Relaxed structures: Pt5SSe8Te

One point defect at a time was put into Pt5SSe8Te: Se vacancy (site 8 of 8); Pt vacancy (site 5 of 5). The perfect cell has 45 atoms. Its lattice was held, and the atoms relaxed.

A neutral Se vacancy (site 8 of 8) in Pt5SSe8Te (P3m1), 45-atom cell, relaxed in r2SCAN+D3(BJ):
{"group": "P31m", "cell": {"a": 6.486, "c": 25.993}, "sites": [["Pt", "3c", 0, 0.3334, 0.2022], ["Pt", "3c", 0, 0.3335, 0.4021], ["Pt", "3c", 0, 0.334, 0.5907], ["Pt", "3c", 0, 0.334, 0.8059], ["Pt", "3c", 0, 0.3345, 0.0022], ["S", "1a", 0, 0, 0.4464], ["S", "2b", "1/3", "2/3", 0.4463], ["Se", "1a", 0, 0, 0.0508], ["Se", "1a", 0, 0, 0.2516], ["Se", "1a", 0, 0, 0.6409], ["Se", "2b", "1/3", "2/3", 0.0519], ["Se", "2b", "1/3", "2/3", 0.2518], ["Se", "2b", "1/3", "2/3", 0.64], ["Se", "2b", "1/3", "2/3", 0.8573], ["Se", "3c", 0, 0.6668, 0.3533], ["Se", "3c", 0, 0.6668, 0.1526], ["Se", "3c", 0, 0.6675, 0.5412], ["Se", "3c", 0, 0.6697, 0.9523], ["Te", "3c", 0, 0.6757, 0.7502]]}

A neutral Se vacancy (site 8 of 8) in Pt5SSe8Te (P3m1), 45-atom cell, relaxed in rVV10:
{"group": "P31m", "cell": {"a": 6.649, "c": 25.752}, "sites": [["Pt", "3c", 0, 0.3335, 0.2025], ["Pt", "3c", 0, 0.3337, 0.4016], ["Pt", "3c", 0, 0.3342, 0.8049], ["Pt", "3c", 0, 0.3345, 0.591], ["Pt", "3c", 0, 0.3346, 0.0031], ["S", "1a", 0, 0, 0.4472], ["S", "2b", "1/3", "2/3", 0.447], ["Se", "1a", 0, 0, 0.053], ["Se", "1a", 0, 0, 0.2533], ["Se", "1a", 0, 0, 0.643], ["Se", "2b", "1/3", "2/3", 0.0541], ["Se", "2b", "1/3", "2/3", 0.2535], ["Se", "2b", "1/3", "2/3", 0.6415], ["Se", "2b", "1/3", "2/3", 0.8575], ["Se", "3c", 0, 0.6666, 0.1516], ["Se", "3c", 0, 0.6669, 0.3516], ["Se", "3c", 0, 0.6681, 0.5401], ["Se", "3c", 0, 0.669, 0.9518], ["Te", "3c", 0, 0.677, 0.748]]}

A neutral Pt vacancy (site 5 of 5) in Pt5SSe8Te (P3m1), 45-atom cell, relaxed in r2SCAN+D3(BJ):
{"group": "P31m", "cell": {"a": 6.486, "c": 25.993}, "sites": [["Pt", "1a", 0, 0, 0.1992], ["Pt", "1a", 0, 0, 0.4055], ["Pt", "1a", 0, 0, 0.5976], ["Pt", "1a", 0, 0, 0.9965], ["Pt", "2b", "1/3", "2/3", 0.1991], ["Pt", "2b", "1/3", "2/3", 0.4055], ["Pt", "2b", "1/3", "2/3", 0.5976], ["Pt", "2b", "1/3", "2/3", 0.8051], ["Pt", "2b", "1/3", "2/3", 0.9959], ["S", "3c", 0, 0.6666, 0.45], ["Se", "3c", 0, 0.3324, 0.548], ["Se", "3c", 0, 0.3332, 0.3567], ["Se", "3c", 0, 0.3332, 0.1494], ["Se", "3c", 0, 0.334, 0.9459], ["Se", "3c", 0, 0.651, 0.8565], ["Se", "3c", 0, 0.6643, 0.6476], ["Se", "3c", 0, 0.666, 0.0455], ["Se", "3c", 0, 0.6667, 0.2488], ["Te", "3c", 0, 0.3199, 0.7481]]}

A neutral Pt vacancy (site 5 of 5) in Pt5SSe8Te (P3m1), 45-atom cell, relaxed in rVV10:
{"group": "P31m", "cell": {"a": 6.649, "c": 25.752}, "sites": [["Pt", "1a", 0, 0, 0.0007], ["Pt", "1a", 0, 0, 0.2011], ["Pt", "1a", 0, 0, 0.4027], ["Pt", "1a", 0, 0, 0.594], ["Pt", "2b", "1/3", "2/3", 0.0004], ["Pt", "2b", "1/3", "2/3", 0.2011], ["Pt", "2b", "1/3", "2/3", 0.4027], ["Pt", "2b", "1/3", "2/3", 0.5939], ["Pt", "2b", "1/3", "2/3", 0.8052], ["S", "3c", 0, 0.6665, 0.4483], ["Se", "3c", 0, 0.3324, 0.5431], ["Se", "3c", 0, 0.3332, 0.3527], ["Se", "3c", 0, 0.3334, 0.15], ["Se", "3c", 0, 0.3349, 0.9487], ["Se", "3c", 0, 0.6507, 0.8582], ["Se", "3c", 0, 0.6637, 0.6454], ["Se", "3c", 0, 0.6664, 0.0511], ["Se", "3c", 0, 0.6668, 0.252], ["Te", "3c", 0, 0.3205, 0.7471]]}
